Relaxed structures: Ga2O3

The crystal structure of Ga2O3 was changed from C2/m to R3m or R-3c. The composition was held, and the atoms and the lattice relaxed within each structure's symmetry.

Ga2O3 (C2/m), relaxed in LDA (ABINIT):
{"group": "C2/m", "cell": {"a": 12.117, "b": 3.012, "c": 5.746, "beta": 103.77}, "sites": [["Ga", "4i", 0.0908, 0, 0.2951], ["Ga", "4i", 0.1588, 0.5, 0.8145], ["O", "4i", 0.0037, 0.5, 0.2444], ["O", "4i", 0.1655, 0, 0.6095], ["O", "4i", 0.1731, 0, 0.0622]]}

Ga2O3 (R3m), relaxed in LDA (ABINIT):
{"group": "R3m", "cell": {"a": 3.116, "c": 17.669}, "sites": [["Ga", "3a", 0, 0, 0.0002], ["Ga", "3a", 0, 0, 0.5], ["O", "3a", 0, 0, 0.1141], ["O", "3a", 0, 0, 0.3355], ["O", "3a", 0, 0, 0.8884]]}
